Relaxed structures: PbSnSbCl

Biaxial strain was applied to PbSnSbCl in the (0001) plane. Positive strain is tensile. The atoms and the rest of the lattice relaxed, so that the only stress is the imposed one.

PbSnSbCl (R3m), relaxed in PBEsol (VASP):
{"group": "R3m", "cell": {"a": 4.46, "c": 20.673}, "sites": [["Cl", "3a", 0, 0, 0.5015], ["Pb", "3a", 0, 0, 0.2506], ["Sb", "3a", 0, 0, 0.0031], ["Sn", "3a", 0, 0, 0.7449]]}

PbSnSbCl (R3m), -1% biaxial strain in the (0001) plane, relaxed in PBEsol (VASP):
{"group": "R3m", "cell": {"a": 4.415, "c": 20.981}, "sites": [["Cl", "3a", 0, 0, 0.4985], ["Pb", "3a", 0, 0, 0.7492], ["Sb", "3a", 0, 0, 0.997], ["Sn", "3a", 0, 0, 0.2553]]}

PbSnSbCl (R3m), +1% biaxial strain in the (0001) plane, relaxed in PBEsol (VASP):
{"group": "R3m", "cell": {"a": 4.505, "c": 20.375}, "sites": [["Cl", "3a", 0, 0, 0.4985], ["Pb", "3a", 0, 0, 0.7495], ["Sb", "3a", 0, 0, 0.9969], ["Sn", "3a", 0, 0, 0.2551]]}

PbSnSbCl (R3m), +2% biaxial strain in the (0001) plane, relaxed in PBEsol (VASP):
{"group": "R3m", "cell": {"a": 4.549, "c": 20.063}, "sites": [["Cl", "3a", 0, 0, 0.5015], ["Pb", "3a", 0, 0, 0.2503], ["Sb", "3a", 0, 0, 0.0031], ["Sn", "3a", 0, 0, 0.745]]}

PbSnSbCl (R3m), +2% biaxial strain in the (0001) plane, other dimensions held, relaxed in PBEsol (VASP):
{"group": "R3m", "cell": {"a": 4.549, "c": 20.676}, "sites": [["Cl", "3a", 0, 0, 0.503], ["Pb", "3a", 0, 0, 0.2509], ["Sb", "3a", 0, 0, 0.0029], ["Sn", "3a", 0, 0, 0.7432]]}
